Computed properties of Ag2ZnGeSe3Te (Ama2)

This crystal was built from Ag2HgGeSe3Te (Cm) by replacing Hg by Zn, then rearranging the Ge and Zn atoms into a pattern of space group Ama2.

We optimised the atoms and lattice with plane-wave r2SCAN in VASP, keeping the symmetry. For comparison we relaxed it with PBEsol (GPAW) and the machine-learned potential PET-OMAD-S.

Computing times, on virtual CPUs of a shared Intel Xeon server
Method | k-points | One run
r2SCAN (VASP) | 5×5×4 | not given
r2SCAN (GPAW) | 5×5×4 | 7 min on 8 CPUs
PBEsol (GPAW) | 5×5×4 | 3 min on 8 CPUs
mTASK (VASP) | 5×5×4 | not given
HSE06 (VASP) | 3×3×2 | not given
sX-LDA (VASP) | 3×3×2 | not given
PET-OMAD-S | n/a | under 1 s on 1 CPU
One run is the wall time to compute the 16-atom cell from scratch, at fixed geometry with those k-points, plus any analysis of its bands, orbitals and charges, which differs between methods.

The density of states is a broadened average over interpolated bands, and can be 20% or more from the value at the Fermi level itself.

The crystal is orthorhombic (Ama2). Its primitive cell in POSCAR format:
Ag2ZnGeSe3Te
1.0
-4.0707 0 6.3323
4.1016 0 6.3124
0 8.1574 0
Ge Zn Se Ag Te
2 2 6 4 2
Direct
0.5112 0.9888 0
0.5039 0.996 0.5
0.997 0.4625 0.5
0.9776 0.4819 0
0.8585 0.8472 0
0.3623 0.3434 0.5
0.8884 0.3733 0.25
0.3904 0.8753 0.75
0.8884 0.3733 0.75
0.3904 0.8753 0.25
0.5179 0.4792 0.7309
0.9944 0.0028 0.2309
0.5179 0.4792 0.2691
0.9944 0.0028 0.7691
0.3668 0.3679 0
0.883 0.8516 0.5

Property | Method and value
Formation energy (eV/atom) | r2SCAN gives −0.273, PBEsol gives −0.180, PET-OMAD-S gives −0.183
Volume per atom (Å³) | r2SCAN gives 26.34, PBEsol gives 25.59, PET-OMAD-S gives 25.68
Bulk modulus (GPa) | PET-OMAD-S gives 52
Density of states within 0.4 eV of E_F (states/eV per atom) | r2SCAN gives 0.35, PBEsol gives 0.39

It has no band gap in r2SCAN, and the states at the Fermi level are mainly Se p and Ag d.

At 0 K, PET-OMAD-S finds no imaginary vibration at the zone centre. In r2SCAN another ordering, of space group Cm, lies 44 meV/atom lower.